Relaxed structures: Ti2PdN

In Ti2PdN, every Ti atom was replaced by V, Zr or Hf. Each began in the structure of Ti2PdN, and the atoms and the lattice relaxed within its symmetry.

Ti2PdN (R-3m), relaxed in LDA (VASP):
{"group": "R-3m", "cell": {"a": 2.911, "c": 19.827}, "sites": [["N", "3b", 0, 0, 0.5], ["Pd", "3a", 0, 0, 0], ["Ti", "6c", 0, 0, 0.2249]]}

Ti2PdN (R-3m), relaxed in r2SCAN+rVV10 (VASP):
{"group": "R-3m", "cell": {"a": 2.953, "c": 20.085}, "sites": [["N", "3b", 0, 0, 0.5], ["Pd", "3a", 0, 0, 0], ["Ti", "6c", 0, 0, 0.2253]]}

Ti2PdN (R-3m), relaxed in TM (VASP):
{"group": "R-3m", "cell": {"a": 2.95, "c": 20.157}, "sites": [["N", "3b", 0, 0, 0.5], ["Pd", "3a", 0, 0, 0], ["Ti", "6c", 0, 0, 0.2252]]}

V2PdN (R-3m), relaxed in PBEsol (our DFT code):
{"group": "R-3m", "cell": {"a": 2.861, "c": 19.268}, "sites": [["N", "3b", 0, 0, 0.5], ["Pd", "3a", 0, 0, 0], ["V", "6c", 0, 0, 0.2212]]}

V2PdN (R-3m), relaxed in LDA (VASP):
{"group": "R-3m", "cell": {"a": 2.841, "c": 19.121}, "sites": [["N", "3b", 0, 0, 0.5], ["Pd", "3a", 0, 0, 0], ["V", "6c", 0, 0, 0.2214]]}

V2PdN (R-3m), relaxed in r2SCAN+rVV10 (VASP):
{"group": "R-3m", "cell": {"a": 2.875, "c": 19.381}, "sites": [["N", "3b", 0, 0, 0.5], ["Pd", "3a", 0, 0, 0], ["V", "6c", 0, 0, 0.2218]]}

V2PdN (R-3m), relaxed in TM (VASP):
{"group": "R-3m", "cell": {"a": 2.877, "c": 19.433}, "sites": [["N", "3b", 0, 0, 0.5], ["Pd", "3a", 0, 0, 0], ["V", "6c", 0, 0, 0.2217]]}

Zr2PdN (R-3m), relaxed in PBEsol (our DFT code):
{"group": "R-3m", "cell": {"a": 3.19, "c": 20.914}, "sites": [["N", "3b", 0, 0, 0.5], ["Pd", "3a", 0, 0, 0], ["Zr", "6c", 0, 0, 0.2278]]}

Zr2PdN (R-3m), relaxed in LDA (VASP):
{"group": "R-3m", "cell": {"a": 3.171, "c": 20.744}, "sites": [["N", "3b", 0, 0, 0.5], ["Pd", "3a", 0, 0, 0], ["Zr", "6c", 0, 0, 0.2281]]}

Zr2PdN (R-3m), relaxed in r2SCAN+rVV10 (VASP):
{"group": "R-3m", "cell": {"a": 3.215, "c": 21.004}, "sites": [["N", "3b", 0, 0, 0.5], ["Pd", "3a", 0, 0, 0], ["Zr", "6c", 0, 0, 0.2281]]}

Zr2PdN (R-3m), relaxed in TM (VASP):
{"group": "R-3m", "cell": {"a": 3.204, "c": 21.08}, "sites": [["N", "3b", 0, 0, 0.5], ["Pd", "3a", 0, 0, 0], ["Zr", "6c", 0, 0, 0.2279]]}

Hf2PdN (R-3m), relaxed in PBEsol (our DFT code):
{"group": "R-3m", "cell": {"a": 3.15, "c": 20.81}, "sites": [["Hf", "6c", 0, 0, 0.228], ["N", "3b", 0, 0, 0.5], ["Pd", "3a", 0, 0, 0]]}

Hf2PdN (R-3m), relaxed in LDA (VASP):
{"group": "R-3m", "cell": {"a": 3.122, "c": 20.604}, "sites": [["Hf", "6c", 0, 0, 0.2281], ["N", "3b", 0, 0, 0.5], ["Pd", "3a", 0, 0, 0]]}

Hf2PdN (R-3m), relaxed in r2SCAN+rVV10 (VASP):
{"group": "R-3m", "cell": {"a": 3.16, "c": 20.83}, "sites": [["Hf", "6c", 0, 0, 0.2282], ["N", "3b", 0, 0, 0.5], ["Pd", "3a", 0, 0, 0]]}

Hf2PdN (R-3m), relaxed in TM (VASP):
{"group": "R-3m", "cell": {"a": 3.15, "c": 20.896}, "sites": [["Hf", "6c", 0, 0, 0.228], ["N", "3b", 0, 0, 0.5], ["Pd", "3a", 0, 0, 0]]}

Zr2PdN (R-3m), held on the lattice of Ti2PdN, relaxed in r2SCAN (our DFT code):
{"group": "R-3m", "cell": {"a": 2.957, "c": 20.11}, "sites": [["N", "3b", 0, 0, 0.5], ["Pd", "3a", 0, 0, 0], ["Zr", "6c", 0, 0, 0.2302]]}

Zr2PdN (R-3m), held on the lattice of Ti2PdN, relaxed in PBEsol (our DFT code):
{"group": "R-3m", "cell": {"a": 2.933, "c": 19.993}, "sites": [["N", "3b", 0, 0, 0.5], ["Pd", "3a", 0, 0, 0], ["Zr", "6c", 0, 0, 0.23]]}

Zr2PdN (R-3m), held on the lattice of Ti2PdN, relaxed in LDA (VASP):
{"group": "R-3m", "cell": {"a": 2.911, "c": 19.827}, "sites": [["N", "3b", 0, 0, 0.5], ["Pd", "3a", 0, 0, 0], ["Zr", "6c", 0, 0, 0.2303]]}

Zr2PdN (R-3m), held on the lattice of Ti2PdN, relaxed in r2SCAN+rVV10 (VASP):
{"group": "R-3m", "cell": {"a": 2.953, "c": 20.084}, "sites": [["N", "3b", 0, 0, 0.5], ["Pd", "3a", 0, 0, 0], ["Zr", "6c", 0, 0, 0.2303]]}

Zr2PdN (R-3m), held on the lattice of Ti2PdN, relaxed in TM (VASP):
{"group": "R-3m", "cell": {"a": 2.95, "c": 20.157}, "sites": [["N", "3b", 0, 0, 0.5], ["Pd", "3a", 0, 0, 0], ["Zr", "6c", 0, 0, 0.2301]]}
